Relaxed structures: GaAl2B3N6

In GaAl2B3N6, every N atom was replaced by P, As or Sb. Each began in the structure of GaAl2B3N6, and the atoms and the lattice relaxed within its symmetry.

GaAl2B3N6 (P3m1), relaxed in AM05 (VASP) (doubtful: the result may have an error that comes from the set-up or the analysis):
{"group": "P3m1", "cell": {"a": 2.853, "c": 14.132}, "sites": [["Al", "1c", "2/3", "1/3", 0.5098], ["Al", "1c", "2/3", "1/3", 0.8396], ["B", "1b", "1/3", "2/3", 0.6687], ["B", "1b", "1/3", "2/3", 0.9988], ["B", "1c", "2/3", "1/3", 0.1462], ["Ga", "1b", "1/3", "2/3", 0.3194], ["N", "1b", "1/3", "2/3", 0.1824], ["N", "1b", "1/3", "2/3", 0.5615], ["N", "1b", "1/3", "2/3", 0.8917], ["N", "1c", "2/3", "1/3", 0.0367], ["N", "1c", "2/3", "1/3", 0.3791], ["N", "1c", "2/3", "1/3", 0.7061]]}

GaAl2B3N6 (P3m1), relaxed in LAK (VASP) (doubtful: the result may have an error that comes from the set-up or the analysis):
{"group": "P3m1", "cell": {"a": 2.879, "c": 14.165}, "sites": [["Al", "1c", "2/3", "1/3", 0.5112], ["Al", "1c", "2/3", "1/3", 0.8396], ["B", "1b", "1/3", "2/3", 0.668], ["B", "1b", "1/3", "2/3", 0.9972], ["B", "1c", "2/3", "1/3", 0.1456], ["Ga", "1b", "1/3", "2/3", 0.3213], ["N", "1b", "1/3", "2/3", 0.1828], ["N", "1b", "1/3", "2/3", 0.5608], ["N", "1b", "1/3", "2/3", 0.8898], ["N", "1c", "2/3", "1/3", 0.036], ["N", "1c", "2/3", "1/3", 0.381], ["N", "1c", "2/3", "1/3", 0.7066]]}

GaAl2B3N6 (P3m1), relaxed in LDA (CP2K) (doubtful: the result may have an error that comes from the set-up or the analysis):
{"group": "P3m1", "cell": {"a": 2.83, "c": 14.043}, "sites": [["Al", "1c", "2/3", "1/3", 0.5105], ["Al", "1c", "2/3", "1/3", 0.8395], ["B", "1b", "1/3", "2/3", 0.669], ["B", "1b", "1/3", "2/3", 0.9982], ["B", "1c", "2/3", "1/3", 0.1459], ["Ga", "1b", "1/3", "2/3", 0.3196], ["N", "1b", "1/3", "2/3", 0.182], ["N", "1b", "1/3", "2/3", 0.5615], ["N", "1b", "1/3", "2/3", 0.8908], ["N", "1c", "2/3", "1/3", 0.0362], ["N", "1c", "2/3", "1/3", 0.3803], ["N", "1c", "2/3", "1/3", 0.7065]]}

GaAl2B3P6 (P3m1), relaxed in PBEsol (our DFT code) (doubtful: the result may have an error that comes from the set-up or the analysis):
{"group": "P3m1", "cell": {"a": 3.486, "c": 17.89}, "sites": [["Al", "1c", "2/3", "1/3", 0.5026], ["Al", "1c", "2/3", "1/3", 0.8374], ["B", "1b", "1/3", "2/3", 0.0052], ["B", "1b", "1/3", "2/3", 0.6705], ["B", "1c", "2/3", "1/3", 0.1513], ["Ga", "1b", "1/3", "2/3", 0.3162], ["P", "1b", "1/3", "2/3", 0.1855], ["P", "1b", "1/3", "2/3", 0.56], ["P", "1b", "1/3", "2/3", 0.8948], ["P", "1c", "2/3", "1/3", 0.0399], ["P", "1c", "2/3", "1/3", 0.3721], ["P", "1c", "2/3", "1/3", 0.7045]]}

GaAl2B3P6 (P3m1), relaxed in LDA (CP2K) (doubtful: the result may have an error that comes from the set-up or the analysis):
{"group": "P3m1", "cell": {"a": 3.465, "c": 17.751}, "sites": [["Al", "1c", "2/3", "1/3", 0.503], ["Al", "1c", "2/3", "1/3", 0.8374], ["B", "1b", "1/3", "2/3", 0.0047], ["B", "1b", "1/3", "2/3", 0.6703], ["B", "1c", "2/3", "1/3", 0.1514], ["Ga", "1b", "1/3", "2/3", 0.3167], ["P", "1b", "1/3", "2/3", 0.1858], ["P", "1b", "1/3", "2/3", 0.5596], ["P", "1b", "1/3", "2/3", 0.8941], ["P", "1c", "2/3", "1/3", 0.0397], ["P", "1c", "2/3", "1/3", 0.3725], ["P", "1c", "2/3", "1/3", 0.7047]]}

GaAl2B3As6 (P3m1), relaxed in PBEsol (our DFT code) (doubtful: the result may have an error that comes from the set-up or the analysis):
{"group": "P3m1", "cell": {"a": 3.654, "c": 18.628}, "sites": [["Al", "1c", "2/3", "1/3", 0.5028], ["Al", "1c", "2/3", "1/3", 0.8374], ["As", "1b", "1/3", "2/3", 0.187], ["As", "1b", "1/3", "2/3", 0.5583], ["As", "1b", "1/3", "2/3", 0.893], ["As", "1c", "2/3", "1/3", 0.0396], ["As", "1c", "2/3", "1/3", 0.3726], ["As", "1c", "2/3", "1/3", 0.7049], ["B", "1b", "1/3", "2/3", 0.0045], ["B", "1b", "1/3", "2/3", 0.6698], ["B", "1c", "2/3", "1/3", 0.1522], ["Ga", "1b", "1/3", "2/3", 0.3179]]}

GaAl2B3As6 (P3m1), relaxed in LDA (CP2K) (doubtful: the result may have an error that comes from the set-up or the analysis):
{"group": "P3m1", "cell": {"a": 3.631, "c": 18.464}, "sites": [["Al", "1c", "2/3", "1/3", 0.5033], ["Al", "1c", "2/3", "1/3", 0.8375], ["As", "1b", "1/3", "2/3", 0.187], ["As", "1b", "1/3", "2/3", 0.558], ["As", "1b", "1/3", "2/3", 0.8923], ["As", "1c", "2/3", "1/3", 0.0394], ["As", "1c", "2/3", "1/3", 0.3729], ["As", "1c", "2/3", "1/3", 0.7051], ["B", "1b", "1/3", "2/3", 0.0042], ["B", "1b", "1/3", "2/3", 0.6699], ["B", "1c", "2/3", "1/3", 0.1522], ["Ga", "1b", "1/3", "2/3", 0.3181]]}

GaAl2B3Sb6 (P3m1), relaxed in AM05 (VASP) (doubtful: the result may have an error that comes from the set-up or the analysis):
{"group": "P3m1", "cell": {"a": 3.983, "c": 20.27}, "sites": [["Al", "1c", "2/3", "1/3", 0.5015], ["Al", "1c", "2/3", "1/3", 0.8368], ["B", "1b", "1/3", "2/3", 0.0062], ["B", "1b", "1/3", "2/3", 0.6707], ["B", "1c", "2/3", "1/3", 0.1535], ["Ga", "1b", "1/3", "2/3", 0.3173], ["Sb", "1b", "1/3", "2/3", 0.1875], ["Sb", "1b", "1/3", "2/3", 0.5575], ["Sb", "1b", "1/3", "2/3", 0.8931], ["Sb", "1c", "2/3", "1/3", 0.0401], ["Sb", "1c", "2/3", "1/3", 0.3712], ["Sb", "1c", "2/3", "1/3", 0.7047]]}

GaAl2B3Sb6 (P3m1), relaxed in LAK (VASP) (doubtful: the result may have an error that comes from the set-up or the analysis):
{"group": "P3m1", "cell": {"a": 4.07, "c": 20.567}, "sites": [["Al", "1c", "2/3", "1/3", 0.5027], ["Al", "1c", "2/3", "1/3", 0.8377], ["B", "1b", "1/3", "2/3", 0.0047], ["B", "1b", "1/3", "2/3", 0.6699], ["B", "1c", "2/3", "1/3", 0.1532], ["Ga", "1b", "1/3", "2/3", 0.319], ["Sb", "1b", "1/3", "2/3", 0.1882], ["Sb", "1b", "1/3", "2/3", 0.5563], ["Sb", "1b", "1/3", "2/3", 0.8911], ["Sb", "1c", "2/3", "1/3", 0.0396], ["Sb", "1c", "2/3", "1/3", 0.3721], ["Sb", "1c", "2/3", "1/3", 0.7054]]}

GaAl2B3Sb6 (P3m1), relaxed in LDA (CP2K) (doubtful: the result may have an error that comes from the set-up or the analysis):
{"group": "P3m1", "cell": {"a": 3.946, "c": 20.052}, "sites": [["Al", "1c", "2/3", "1/3", 0.5018], ["Al", "1c", "2/3", "1/3", 0.8372], ["B", "1b", "1/3", "2/3", 0.0056], ["B", "1b", "1/3", "2/3", 0.6703], ["B", "1c", "2/3", "1/3", 0.1537], ["Ga", "1b", "1/3", "2/3", 0.3178], ["Sb", "1b", "1/3", "2/3", 0.188], ["Sb", "1b", "1/3", "2/3", 0.5568], ["Sb", "1b", "1/3", "2/3", 0.8921], ["Sb", "1c", "2/3", "1/3", 0.04], ["Sb", "1c", "2/3", "1/3", 0.3716], ["Sb", "1c", "2/3", "1/3", 0.7053]]}
